Relaxed structures: Hf2ZrS6

One point defect at a time was put into Hf2ZrS6: Zr vacancy; S-on-Zr antisite; Hf vacancy. The perfect cell has 36 atoms. Its lattice was held, and the atoms relaxed.

A neutral Zr vacancy in Hf2ZrS6 (P-3m1), 36-atom cell, spin-polarized, relaxed in PBE+D3(BJ) (GPAW):
{"group": "P-3m1", "cell": {"a": 7.23, "c": 17.223}, "sites": [["Hf", "2c", 0, 0, 0.3314], ["Hf", "6i", 0.0001, 0.5001, 0.6689], ["S", "2d", "1/3", "2/3", 0.2461], ["S", "2d", "1/3", "2/3", 0.5842], ["S", "2d", "1/3", "2/3", 0.9133], ["S", "6i", 0.1662, 0.3323, 0.0819], ["S", "6i", 0.1665, 0.3329, 0.753], ["S", "6i", 0.1669, 0.3339, 0.4159], ["Zr", "3e", 0, 0.5, 0]]}

A neutral S-on-Zr antisite in Hf2ZrS6 (P-3m1), 36-atom cell, relaxed in PBE+D3(BJ) (GPAW):
36
Lattice="3.6151 6.2615 0 3.6151 -6.2615 0 0 0 -17.2229" pbc="T T T"
Zr 1.927 -3.277 -17.207
Zr 3.799 -0.034 -17.207
S 0.352 -0.206 -17.018
S 3.748 -2.167 -15.791
S 1.761 0.888 -15.812
S 3.724 4.289 -15.812
S 5.33 1.095 -15.666
S 3.561 -4.148 -12.924
S 1.755 -1.016 -12.923
S 5.371 -1.013 -12.924
S 3.551 2.121 -12.943
Hf 5.363 -3.099 -11.47
Hf 3.561 0.028 -11.478
Hf 7.177 0.028 -11.469
Hf 5.369 3.159 -11.478
S 3.556 -2.056 -10.022
S 1.757 1.074 -10.02
S 5.363 1.075 -10.022
S 3.561 4.199 -10.02
S 3.576 -4.148 -7.182
S 1.769 -1.024 -7.187
S 5.378 -1.027 -7.182
S 3.569 2.111 -7.18
Hf 5.381 -3.109 -5.719
Hf 3.574 0.023 -5.731
Hf 7.19 0.021 -5.736
Hf 5.38 3.151 -5.731
S 3.567 -2.062 -4.262
S 1.766 1.061 -4.279
S 5.385 1.063 -4.283
S 3.577 4.197 -4.279
S 3.648 -4.215 -1.481
S 5.472 -1.056 -1.481
S 3.714 2.028 -1.475
S 1.679 -0.972 -1.301
Zr 5.409 -3.126 -0.219

A neutral Hf vacancy in Hf2ZrS6 (P-3m1), 36-atom cell, spin-polarized, relaxed in PBE+D3(BJ) (GPAW):
{"group": "P3m1", "cell": {"a": 7.23, "c": 17.223}, "sites": [["Hf", "1a", 0, 0, 0.3348], ["Hf", "3d", 0.0001, 0.5001, 0.335], ["Hf", "3d", 0.5001, 0.0002, 0.667], ["S", "1b", "1/3", "2/3", 0.2502], ["S", "1b", "1/3", "2/3", 0.5811], ["S", "1b", "1/3", "2/3", 0.9119], ["S", "1c", "2/3", "1/3", 0.0832], ["S", "1c", "2/3", "1/3", 0.4199], ["S", "1c", "2/3", "1/3", 0.7532], ["S", "3d", 0.1665, 0.333, 0.4192], ["S", "3d", 0.167, 0.334, 0.0833], ["S", "3d", 0.1686, 0.3372, 0.7488], ["S", "3d", 0.3329, 0.1665, 0.9129], ["S", "3d", 0.3338, 0.1669, 0.2501], ["S", "3d", 0.3347, 0.1673, 0.5863], ["Zr", "1a", 0, 0, 0.998], ["Zr", "3d", 0.5001, 0.0001, 0.9977]]}
